Relaxed structures: GeSiCSn

Films of GeSiCSn with (11-20) faces were cut to different thicknesses. Each has the bulk's composition, and bare surfaces. Indices refer to the conventional cell of the ordered crystal (P3m1). The in-plane lattice was held at the bulk's, and all atoms relaxed.

The (11-20) surface of GeSiCSn (P3m1), 3.7 Å film, relaxed in PBE (GPAW):
8
Lattice="6.2433 0 0 0 6.4948 0 0 0 14.8749" pbc="T T F"
Ge 5.54 5.548 5.962
C 2.006 0.917 7.006
Sn 3.139 5.669 7.001
Si 0.241 0.856 7.231
Si 0.241 4.103 7.644
Sn 3.139 2.422 7.873
C 2.006 4.164 7.869
Ge 5.54 2.301 8.913

The (11-20) surface of GeSiCSn (P3m1), 5.6 Å film, relaxed in PBE (GPAW):
12
Lattice="6.2433 0 0 0 6.4948 0 0 0 16.7498" pbc="T T F"
Ge 5.687 5.14 6.01
Si 0.265 0.838 6.733
C 2.035 1.014 6.709
Sn 3.124 5.68 6.769
Sn 2.779 2.264 8.375
Ge 5.466 2.334 8.375
C 2.103 4.41 8.375
Si 0.206 4.618 8.375
Si 0.265 0.838 10.017
C 2.035 1.014 10.041
Sn 3.124 5.68 9.981
Ge 5.687 5.14 10.74

The (11-20) surface of GeSiCSn (P3m1), 7.5 Å film, relaxed in PBE (GPAW):
16
Lattice="6.2433 0 0 0 6.4948 0 0 0 18.6247" pbc="T T F"
Ge 5.69 5.225 5.842
Si 0.253 0.758 6.892
C 2.03 0.898 6.95
Sn 3.209 5.63 6.854
Si 0.218 4.528 8.135
C 2.118 4.377 8.296
Sn 2.819 2.262 8.427
Ge 5.515 2.303 8.462
Sn 2.819 5.509 10.198
Ge 5.515 5.55 10.163
C 2.118 1.13 10.329
Si 0.218 1.28 10.49
Si 0.253 4.005 11.733
C 2.03 4.145 11.675
Sn 3.209 2.383 11.771
Ge 5.69 1.977 12.782
